Relaxed structures: AgCu2SbTe4

Biaxial strain was applied to AgCu2SbTe4 in the (110) plane. Positive strain is tensile. Indices refer to the conventional cell of the ordered crystal (I-42m). The atoms and the rest of the lattice relaxed, so that the only stress is the imposed one.

AgCu2SbTe4 (I-42m), relaxed in r2SCAN+D3(BJ):
{"group": "I-42m", "cell": {"a": 6.178, "c": 12.133}, "sites": [["Ag", "2a", 0, 0, 0], ["Cu", "4d", 0, 0.5, 0.25], ["Sb", "2b", 0, 0, 0.5], ["Te", "8i", 0.2467, 0.2467, 0.1417]]}

AgCu2SbTe4 (I-42m), -1.5% biaxial strain in the (110) plane, relaxed in r2SCAN:
{"group": "Fmm2", "cell": {"a": 8.664, "b": 8.916, "c": 12.036}, "sites": [["Ag", "4a", 0, 0, 0.0014], ["Cu", "8b", 0.25, 0.25, 0.2518], ["Sb", "4a", 0, 0, 0.5013], ["Te", "8c", 0, 0.2465, 0.1404], ["Te", "8d", 0.2472, 0, 0.8565]]}

AgCu2SbTe4 (I-42m), -1.5% biaxial strain in the (110) plane, relaxed in PBEsol:
{"group": "Fmm2", "cell": {"a": 8.556, "b": 8.817, "c": 11.975}, "sites": [["Ag", "4a", 0, 0, 0.9989], ["Cu", "8b", 0.25, 0.25, 0.248], ["Sb", "4a", 0, 0, 0.4984], ["Te", "8c", 0, 0.2421, 0.8589], ["Te", "8d", 0.2435, 0, 0.1445]]}

AgCu2SbTe4 (I-42m), -1.5% biaxial strain in the (110) plane, relaxed in r2SCAN+D3(BJ):
{"group": "Fmm2", "cell": {"a": 8.606, "b": 8.859, "c": 11.952}, "sites": [["Ag", "4a", 0, 0, 0.9984], ["Cu", "8b", 0.25, 0.25, 0.248], ["Sb", "4a", 0, 0, 0.4989], ["Te", "8c", 0, 0.2464, 0.8597], ["Te", "8d", 0.2467, 0, 0.1437]]}

AgCu2SbTe4 (I-42m), -1.5% biaxial strain in the (110) plane, relaxed in HSE06:
{"group": "Fmm2", "cell": {"a": 8.736, "b": 8.978, "c": 11.938}, "sites": [["Ag", "4a", 0, 0, 0.9986], ["Cu", "8b", 0.25, 0.25, 0.2482], ["Sb", "4a", 0, 0, 0.4991], ["Te", "8c", 0, 0.2482, 0.3616], ["Te", "8d", 0.2485, 0, 0.6414]]}

AgCu2SbTe4 (I-42m), -0.75% biaxial strain in the (110) plane, relaxed in r2SCAN:
{"group": "Fmm2", "cell": {"a": 8.729, "b": 8.855, "c": 12.128}, "sites": [["Ag", "4a", 0, 0, 0.9993], ["Cu", "8b", 0.25, 0.25, 0.2491], ["Sb", "4a", 0, 0, 0.4994], ["Te", "8c", 0, 0.2468, 0.859], ["Te", "8d", 0.2471, 0, 0.1426]]}

AgCu2SbTe4 (I-42m), -0.75% biaxial strain in the (110) plane, relaxed in PBEsol:
{"group": "Fmm2", "cell": {"a": 8.621, "b": 8.751, "c": 12.066}, "sites": [["Ag", "4a", 0, 0, 0.9994], ["Cu", "8b", 0.25, 0.25, 0.249], ["Sb", "4a", 0, 0, 0.4992], ["Te", "8c", 0, 0.2425, 0.8582], ["Te", "8d", 0.2431, 0, 0.1435]]}

AgCu2SbTe4 (I-42m), -0.75% biaxial strain in the (110) plane, relaxed in r2SCAN+D3(BJ):
{"group": "Fmm2", "cell": {"a": 8.672, "b": 8.797, "c": 12.043}, "sites": [["Ag", "4a", 0, 0, 0.9992], ["Cu", "8b", 0.25, 0.25, 0.2491], ["Sb", "4a", 0, 0, 0.4995], ["Te", "8c", 0, 0.2465, 0.859], ["Te", "8d", 0.2467, 0, 0.1426]]}

AgCu2SbTe4 (I-42m), -0.75% biaxial strain in the (110) plane, relaxed in HSE06:
{"group": "Fmm2", "cell": {"a": 8.803, "b": 8.922, "c": 12.029}, "sites": [["Ag", "4a", 0, 0, 0.9993], ["Cu", "8b", 0.25, 0.25, 0.2491], ["Sb", "4a", 0, 0, 0.4996], ["Te", "8c", 0, 0.2481, 0.3611], ["Te", "8d", 0.2483, 0, 0.6404]]}

AgCu2SbTe4 (I-42m), +0.75% biaxial strain in the (110) plane, relaxed in r2SCAN:
{"group": "Fmm2", "cell": {"a": 8.741, "b": 8.861, "c": 12.311}, "sites": [["Ag", "4a", 0, 0, 0.0008], ["Cu", "8b", 0.25, 0.25, 0.2508], ["Sb", "4a", 0, 0, 0.5004], ["Te", "8c", 0, 0.247, 0.1408], ["Te", "8d", 0.2471, 0, 0.8578]]}

AgCu2SbTe4 (I-42m), +0.75% biaxial strain in the (110) plane, relaxed in PBEsol:
{"group": "Fmm2", "cell": {"a": 8.623, "b": 8.752, "c": 12.249}, "sites": [["Ag", "4a", 0, 0, 0.0006], ["Cu", "8b", 0.25, 0.25, 0.2509], ["Sb", "4a", 0, 0, 0.5007], ["Te", "8c", 0, 0.2424, 0.1416], ["Te", "8d", 0.243, 0, 0.8568]]}

AgCu2SbTe4 (I-42m), +0.75% biaxial strain in the (110) plane, relaxed in r2SCAN+D3(BJ):
{"group": "Fmm2", "cell": {"a": 8.679, "b": 8.803, "c": 12.225}, "sites": [["Ag", "4a", 0, 0, 0.9992], ["Cu", "8b", 0.25, 0.25, 0.2491], ["Sb", "4a", 0, 0, 0.4995], ["Te", "8c", 0, 0.2467, 0.8592], ["Te", "8d", 0.2467, 0, 0.1423]]}

AgCu2SbTe4 (I-42m), +0.75% biaxial strain in the (110) plane, relaxed in HSE06:
{"group": "Fmm2", "cell": {"a": 8.819, "b": 8.936, "c": 12.211}, "sites": [["Ag", "4a", 0, 0, 0.0006], ["Cu", "8b", 0.25, 0.25, 0.2508], ["Sb", "4a", 0, 0, 0.5004], ["Te", "8c", 0, 0.2476, 0.6385], ["Te", "8d", 0.2479, 0, 0.3602]]}

AgCu2SbTe4 (I-42m), +1.5% biaxial strain in the (110) plane, relaxed in r2SCAN:
{"group": "Fmm2", "cell": {"a": 8.686, "b": 8.927, "c": 12.402}, "sites": [["Ag", "4a", 0, 0, 0.0015], ["Cu", "8b", 0.25, 0.25, 0.2515], ["Sb", "4a", 0, 0, 0.5008], ["Te", "8c", 0, 0.247, 0.14], ["Te", "8d", 0.2471, 0, 0.8573]]}

AgCu2SbTe4 (I-42m), +1.5% biaxial strain in the (110) plane, relaxed in PBEsol:
{"group": "Fmm2", "cell": {"a": 8.562, "b": 8.817, "c": 12.34}, "sites": [["Ag", "4a", 0, 0, 0.9988], ["Cu", "8b", 0.25, 0.25, 0.2482], ["Sb", "4a", 0, 0, 0.4988], ["Te", "8c", 0, 0.2421, 0.8592], ["Te", "8d", 0.2431, 0, 0.1438]]}

AgCu2SbTe4 (I-42m), +1.5% biaxial strain in the (110) plane, relaxed in r2SCAN+D3(BJ):
{"group": "Fmm2", "cell": {"a": 8.623, "b": 8.869, "c": 12.316}, "sites": [["Ag", "4a", 0, 0, 0.9984], ["Cu", "8b", 0.25, 0.25, 0.2483], ["Sb", "4a", 0, 0, 0.4991], ["Te", "8c", 0, 0.2467, 0.86], ["Te", "8d", 0.2468, 0, 0.1429]]}

AgCu2SbTe4 (I-42m), +1.5% biaxial strain in the (110) plane, relaxed in HSE06:
{"group": "Fmm2", "cell": {"a": 8.772, "b": 9.002, "c": 12.301}, "sites": [["Ag", "4a", 0, 0, 0.9988], ["Cu", "8b", 0.25, 0.25, 0.2485], ["Sb", "4a", 0, 0, 0.4993], ["Te", "8c", 0, 0.2472, 0.3624], ["Te", "8d", 0.2478, 0, 0.6401]]}

AgCu2SbTe4 (I-42m), +1.5% biaxial strain in the (110) plane, other dimensions held, relaxed in r2SCAN:
{"group": "Fmm2", "cell": {"a": 8.795, "b": 8.927, "c": 12.402}, "sites": [["Ag", "4a", 0, 0, 0.0007], ["Cu", "8b", 0.25, 0.25, 0.2508], ["Sb", "4a", 0, 0, 0.5005], ["Te", "8c", 0, 0.2475, 0.1407], ["Te", "8d", 0.2477, 0, 0.8579]]}

AgCu2SbTe4 (I-42m), +1.5% biaxial strain in the (110) plane, other dimensions held, relaxed in PBEsol:
{"group": "Fmm2", "cell": {"a": 8.686, "b": 8.817, "c": 12.34}, "sites": [["Ag", "4a", 0, 0, 0.9994], ["Cu", "8b", 0.25, 0.25, 0.2492], ["Sb", "4a", 0, 0, 0.4994], ["Te", "8c", 0, 0.2428, 0.8584], ["Te", "8d", 0.2433, 0, 0.1431]]}

AgCu2SbTe4 (I-42m), +1.5% biaxial strain in the (110) plane, other dimensions held, relaxed in r2SCAN+D3(BJ):
{"group": "Fmm2", "cell": {"a": 8.738, "b": 8.869, "c": 12.316}, "sites": [["Ag", "4a", 0, 0, 0.9992], ["Cu", "8b", 0.25, 0.25, 0.2491], ["Sb", "4a", 0, 0, 0.4995], ["Te", "8c", 0, 0.2472, 0.8593], ["Te", "8d", 0.2472, 0, 0.1422]]}

AgCu2SbTe4 (I-42m), +1.5% biaxial strain in the (110) plane, other dimensions held, relaxed in HSE06:
{"group": "Fmm2", "cell": {"a": 8.869, "b": 9.002, "c": 12.301}, "sites": [["Ag", "4a", 0, 0, 0.9993], ["Cu", "8b", 0.25, 0.25, 0.2492], ["Sb", "4a", 0, 0, 0.4996], ["Te", "8c", 0, 0.2468, 0.3619], ["Te", "8d", 0.2471, 0, 0.6395]]}
